Crystal record: Fe3NiAsP (Pmc21)

The starting structure is that of Fe3NiP2 (Pmc21), with the P on one of its sites replaced by As.

Method
VASP relaxed the atoms and the lattice in PBE, with PBE PAW potentials (P, Fe_pv, Ni_pv, As), a 520 eV cutoff, Gaussian smearing of 0.1 eV and 8×4×5 k-points along the computed cell's own vectors. The spins are collinear and spin–orbit coupling is left out, so no moment has an orbital part. An atom's moment is the part within a sphere round it, so the atoms' moments needn't add up to the cell's. In a test, such moments on V to Ni lay typically 0.2 to 0.4 μB from measured ordered moments. In a test, a search of spin orders like the one below ended with antiparallel spins for three in four known antiferromagnets, and with parallel ones for seven in eight ferromagnets.

Computing times, on virtual CPUs of a shared Intel Xeon server
Method | k-points | Work | Runs | Total CPU time
PBE (VASP) | 8×4×5 | 1 cell of 12 atoms, relaxed | 7 | 8.1 h
A total includes any relaxation, mostly from another method's geometry, and further runs for band edges, spin states, other properties or references, whose cells and meshes can differ.

The PBE formation energy is against the pure elements, each relaxed by the same method, and has no fitted corrections. In a test on known compounds, such values lay typically 0.05 eV per atom from measured enthalpies, and over 0.18 in one case of ten. It doesn't show whether the crystal is stable against other compounds.

Structure
The crystal is orthorhombic (Pmc21). Its 12-atom cell in POSCAR format:
Fe3NiAsP
1.0
3.5582 0 0
0 6.7462 0
0 0 5.919
P Fe Ni As
2 6 2 2
Direct
0.5 0.6287 0.2701
0.5 0.3713 0.7701
0 0.5788 0.9763
0 0.4212 0.4763
0.5 0.3338 0.1405
0.5 0.6662 0.6405
0 0.1982 0.8479
0 0.8018 0.3479
0.5 0.9022 0.0309
0.5 0.0978 0.5309
0 0.8756 0.7343
0 0.1244 0.2343

Spin moments in μB, in the same order of atoms:
PBE: −0.03 −0.03 2.35 2.35 0.72 0.72 0.70 0.70 0.21 0.21 −0.03 −0.03

Results
Property | Method and value
Net spin moment of the 12-atom cell | PBE gives 7.66 μB
Formation energy | PBE gives −0.289 eV/atom
Volume | PBE gives 11.84 Å³ per atom

In PBE the state given has parallel spins, and no gap or one of under 0.1 eV. Its spins started with sizes of 3 μB on Fe and 1.5 μB on Ni. The crystal was first relaxed from a start with parallel spins, and two other patterns of signs were then tried at that geometry. The first state is the one given. The nearest other had antiparallel spins that cancel, and lay within 1 meV per atom of Fe of it, above or below. So small a difference leaves the true order open. The relaxation kept the symmetry of the atoms and their starting spins. Any distortions of under 0.02 Å were then averaged out.